Relaxed structures: MnVO4

The amount of Ti in MnVO4 was varied, by putting it in place of one V atom in cells of 48 and 24 atoms. In each cell the atoms and the lattice relaxed.

Ti substituting for V in MnVO4 (Cmmm), 12.5% Ti, spin-polarized, relaxed in PBEsol:
{"group": "Fmmm", "cell": {"a": 11.267, "b": 12.589, "c": 12.69}, "sites": [["Mn", "16n", 0.1254, 0, 0.2497], ["Mn", "16o", 0.125, 0.2491, 0.5], ["O", "8h", 0, 0.15, 0.5], ["O", "8h", 0, 0.1545, 0], ["O", "16k", 0.25, 0.0991, 0.25], ["O", "16m", 0, 0.0988, 0.2487], ["O", "16n", 0.1248, 0, 0.3998], ["O", "16n", 0.1299, 0, 0.0996], ["O", "16o", 0.2499, 0.1515, 0.5], ["O", "32p", 0.1249, 0.2493, 0.3493], ["Ti", "4a", 0, 0, 0], ["V", "4b", 0, 0, 0.5], ["V", "8c", 0, 0.25, 0.25], ["V", "8f", 0.25, 0.25, 0.25], ["V", "8g", 0.2475, 0, 0.5]]}

Ti substituting for V in MnVO4 (Cmmm), 25% Ti, spin-polarized, relaxed in PBEsol:
{"group": "Immm", "cell": {"a": 6.305, "b": 6.345, "c": 11.319}, "sites": [["Mn", "4j", 0, 0.5, 0.1258], ["Mn", "4j", 0, 0.5, 0.3751], ["O", "4e", 0.1919, 0.5, 0.5], ["O", "4f", 0.1981, 0.5, 0], ["O", "8l", 0, 0.199, 0.3751], ["O", "8l", 0, 0.1998, 0.1292], ["O", "8m", 0.1973, 0.5, 0.2501], ["Ti", "2a", 0, 0, 0], ["V", "2c", 0, 0, 0.5], ["V", "4i", 0, 0, 0.2529]]}
